Relaxed structures: Y2ScIn2

Films of Y2ScIn2 were cut with (100) or (101) faces. Each has the bulk's composition, and bare surfaces. Indices refer to the conventional cell of the ordered crystal (P4/mbm). The in-plane lattice was held at the bulk's, and all atoms relaxed.

Y2ScIn2 (P4/mbm), relaxed in PBEsol:
{"group": "P4/mbm", "cell": {"a": 7.779, "c": 4.367}, "sites": [["In", "4h", 0.1299, 0.3701, 0.5], ["Sc", "2b", 0, 0, 0.5], ["Y", "4g", 0.1732, 0.6732, 0]]}

Y2ScIn2 (P4/mbm), relaxed in r2SCAN+D3(BJ):
{"group": "P4/mbm", "cell": {"a": 7.838, "c": 4.389}, "sites": [["In", "4h", 0.1293, 0.3707, 0.5], ["Sc", "2b", 0, 0, 0.5], ["Y", "4g", 0.1737, 0.6737, 0]]}

The (100) surface of Y2ScIn2 (P4/mbm), 15.6 Å film, relaxed in r2SCAN:
20
Lattice="7.8762 0 0 0 4.4169 0 0 0 27.3696" pbc="T T F"
Y 6.664 0 6.591
In 1.091 2.208 6.66
Sc 3.923 2.208 7.916
In 6.854 2.208 8.797
Y 1.382 0 9.113
Y 5.266 0 10.332
In 2.871 2.208 10.721
Sc 7.831 2.208 11.712
In 4.91 2.208 12.751
Y 2.528 0 13.099
Y 6.466 0 14.27
In 0.972 2.208 14.619
Sc 3.892 2.208 15.657
In 6.809 2.208 16.649
Y 1.328 0 17.038
Y 5.32 0 18.257
In 2.915 2.208 18.572
Sc 7.861 2.208 19.454
In 5.029 2.208 20.71
Y 2.725 0 20.779

The (100) surface of Y2ScIn2 (P4/mbm), 15.6 Å film, relaxed in PBEsol:
20
Lattice="7.7793 0 0 0 4.367 0 0 0 27.3696" pbc="T T F"
Y 6.55 0 6.691
In 1.088 2.184 6.745
Sc 3.896 2.184 7.998
In 6.769 2.184 8.868
Y 1.381 0 9.141
Y 5.191 0 10.388
In 2.822 2.184 10.759
Sc 7.734 2.184 11.738
In 4.856 2.184 12.767
Y 2.499 0 13.104
Y 6.388 0 14.266
In 0.966 2.184 14.602
Sc 3.844 2.184 15.632
In 6.712 2.184 16.611
Y 1.301 0 16.981
Y 5.271 0 18.228
In 2.88 2.184 18.502
Sc 0.006 2.184 19.371
In 4.977 2.184 20.624
Y 2.661 0 20.679

The (100) surface of Y2ScIn2 (P4/mbm), 15.6 Å film, relaxed in r2SCAN+D3(BJ):
20
Lattice="7.8384 0 0 0 4.3884 0 0 0 27.3696" pbc="T T F"
Y 6.616 0 6.592
In 1.086 2.194 6.665
Sc 3.906 2.194 7.929
In 6.825 2.194 8.812
Y 1.372 0 9.129
Y 5.245 0 10.346
In 2.858 2.194 10.731
Sc 7.795 2.194 11.72
In 4.889 2.194 12.754
Y 2.519 0 13.101
Y 6.438 0 14.268
In 0.97 2.194 14.616
Sc 3.876 2.194 15.65
In 6.777 2.194 16.639
Y 1.326 0 17.024
Y 5.292 0 18.24
In 2.905 2.194 18.558
Sc 7.825 2.194 19.44
In 5.006 2.194 20.705
Y 2.696 0 20.777

The (101) surface of Y2ScIn2 (P4/mbm), 7.6 Å film, relaxed in r2SCAN:
20
Lattice="7.8762 0 0 0 9.0302 0 0 0 20.0282" pbc="T T F"
Y 5.407 5.682 6.809
In 1.04 1.213 6.889
Sc 3.925 2.135 7.386
In 6.878 3.13 7.518
Y 2.695 7.921 7.839
In 2.82 4.829 8.247
Y 6.408 0.125 8.557
Sc 7.855 5.636 9.242
In 4.967 6.655 9.672
Y 1.324 2.515 9.887
Y 5.262 3.47 10.141
In 1.029 8.36 10.356
Sc 3.917 0.348 10.786
Y 2.47 5.86 11.471
In 6.759 1.156 11.782
Y 6.633 7.093 12.189
In 2.94 2.855 12.51
Sc 7.863 3.85 12.642
In 4.979 4.771 13.139
Y 1.469 0.303 13.219

The (101) surface of Y2ScIn2 (P4/mbm), 7.6 Å film, relaxed in PBEsol:
20
Lattice="7.7793 0 0 0 8.9212 0 0 0 20.0282" pbc="T T F"
In 1.036 1.163 6.934
Y 5.372 5.596 6.894
Sc 3.87 2.058 7.476
In 6.807 3.06 7.575
Y 2.667 7.755 7.831
In 2.766 4.729 8.275
Y 6.326 0.082 8.559
Sc 7.748 5.548 9.338
In 4.898 6.57 9.72
Y 1.295 2.473 9.897
Y 5.185 3.44 10.131
In 1.009 8.263 10.308
Sc 3.859 0.365 10.69
Y 2.437 5.83 11.469
In 6.656 1.183 11.753
Y 6.557 7.078 12.198
In 2.917 2.852 12.453
Sc 7.759 3.855 12.553
Y 1.482 0.316 13.134
In 4.925 4.749 13.095

The (101) surface of Y2ScIn2 (P4/mbm), 7.6 Å film, relaxed in r2SCAN+D3(BJ):
20
Lattice="7.8384 0 0 0 8.9832 0 0 0 20.0282" pbc="T T F"
Y 5.383 5.699 6.787
In 1.029 1.24 6.867
Sc 3.911 2.147 7.356
In 6.838 3.142 7.514
Y 2.684 7.916 7.851
In 2.811 4.819 8.247
Y 6.375 0.138 8.555
Sc 7.823 5.632 9.197
In 4.939 6.622 9.663
Y 1.318 2.5 9.881
Y 5.237 3.454 10.147
In 1.02 8.314 10.365
Sc 3.904 0.321 10.832
Y 2.455 5.815 11.473
In 6.731 1.135 11.781
Y 6.603 7.021 12.177
In 2.919 2.811 12.514
Sc 7.83 3.806 12.672
Y 1.464 0.255 13.241
In 4.949 4.714 13.161
